Relaxed structures: V2CrMn

In V2CrMn, one Cr atom in 8 was replaced by Mo or Sb. All runs used one cell of 32 atoms, in which the atoms and the lattice relaxed.

V2CrMn (P4/mmm), relaxed in HSEsol:
{"group": "P4/mmm", "cell": {"a": 4.01, "c": 2.831}, "sites": [["Cr", "1a", 0, 0, 0], ["Mn", "1c", 0.5, 0.5, 0], ["V", "2e", 0, 0.5, 0.5]]}

Mo substituting for Cr in V2CrMn (P4/mmm), 1 in 8, relaxed in r2SCAN:
{"group": "I4/mmm", "cell": {"a": 8.168, "c": 11.533}, "sites": [["Cr", "2b", 0, 0, 0.5], ["Cr", "4c", 0, 0.5, 0], ["Cr", "4d", 0, 0.5, 0.25], ["Cr", "4e", 0, 0, 0.2519], ["Mn", "8f", 0.25, 0.25, 0.25], ["Mn", "8h", 0.2479, 0.2479, 0.5], ["Mo", "2a", 0, 0, 0], ["V", "16n", 0, 0.2492, 0.3755], ["V", "16n", 0, 0.2537, 0.1269]]}

Mo substituting for Cr in V2CrMn (P4/mmm), 1 in 8, relaxed in PBEsol:
{"group": "I4/mmm", "cell": {"a": 8.118, "c": 11.466}, "sites": [["Cr", "2b", 0, 0, 0.5], ["Cr", "4c", 0, 0.5, 0], ["Cr", "4d", 0, 0.5, 0.25], ["Cr", "4e", 0, 0, 0.252], ["Mn", "8f", 0.25, 0.25, 0.25], ["Mn", "8h", 0.2479, 0.2479, 0.5], ["Mo", "2a", 0, 0, 0], ["V", "16n", 0, 0.2492, 0.3755], ["V", "16n", 0, 0.2535, 0.1268]]}

Mo substituting for Cr in V2CrMn (P4/mmm), 1 in 8, relaxed in HSE06:
{"group": "I4/mmm", "cell": {"a": 8.123, "c": 11.463}, "sites": [["Cr", "2b", 0, 0, 0.5], ["Cr", "4c", 0, 0.5, 0], ["Cr", "4d", 0, 0.5, 0.25], ["Cr", "4e", 0, 0, 0.2516], ["Mn", "8f", 0.25, 0.25, 0.25], ["Mn", "8h", 0.2481, 0.2481, 0.5], ["Mo", "2a", 0, 0, 0], ["V", "16n", 0, 0.2486, 0.3757], ["V", "16n", 0, 0.2548, 0.1273]]}

Sb substituting for Cr in V2CrMn (P4/mmm), 1 in 8, relaxed in r2SCAN:
{"group": "I4/mmm", "cell": {"a": 8.198, "c": 11.591}, "sites": [["Cr", "2b", 0, 0, 0.5], ["Cr", "4c", 0, 0.5, 0], ["Cr", "4d", 0, 0.5, 0.25], ["Cr", "4e", 0, 0, 0.2487], ["Mn", "8f", 0.25, 0.25, 0.25], ["Mn", "8h", 0.25, 0.25, 0], ["Sb", "2a", 0, 0, 0], ["V", "16n", 0, 0.2475, 0.3759], ["V", "16n", 0, 0.261, 0.1302]]}

Sb substituting for Cr in V2CrMn (P4/mmm), 1 in 8, relaxed in PBEsol:
{"group": "I4/mmm", "cell": {"a": 8.148, "c": 11.518}, "sites": [["Cr", "2b", 0, 0, 0.5], ["Cr", "4c", 0, 0.5, 0], ["Cr", "4d", 0, 0.5, 0.25], ["Cr", "4e", 0, 0, 0.2492], ["Mn", "8f", 0.25, 0.25, 0.25], ["Mn", "8h", 0.2496, 0.2496, 0.5], ["Sb", "2a", 0, 0, 0], ["V", "16n", 0, 0.2475, 0.3758], ["V", "16n", 0, 0.2611, 0.1301]]}

Sb substituting for Cr in V2CrMn (P4/mmm), 1 in 8, relaxed in HSE06:
{"group": "I4/mmm", "cell": {"a": 8.157, "c": 11.529}, "sites": [["Cr", "2b", 0, 0, 0.5], ["Cr", "4c", 0, 0.5, 0], ["Cr", "4d", 0, 0.5, 0.25], ["Cr", "4e", 0, 0, 0.2489], ["Mn", "8f", 0.25, 0.25, 0.25], ["Mn", "8h", 0.2494, 0.2494, 0], ["Sb", "2a", 0, 0, 0], ["V", "16n", 0, 0.2468, 0.3762], ["V", "16n", 0, 0.2624, 0.1309]]}

Sb substituting for Cr in V2CrMn (P4/mmm), 1 in 8, relaxed in HSEsol:
{"group": "I4/mmm", "cell": {"a": 8.089, "c": 11.433}, "sites": [["Cr", "2b", 0, 0, 0.5], ["Cr", "4c", 0, 0.5, 0], ["Cr", "4d", 0, 0.5, 0.25], ["Cr", "4e", 0, 0, 0.2487], ["Mn", "8f", 0.25, 0.25, 0.25], ["Mn", "8h", 0.2492, 0.2492, 0], ["Sb", "2a", 0, 0, 0], ["V", "16n", 0, 0.2469, 0.3762], ["V", "16n", 0, 0.2621, 0.1308]]}
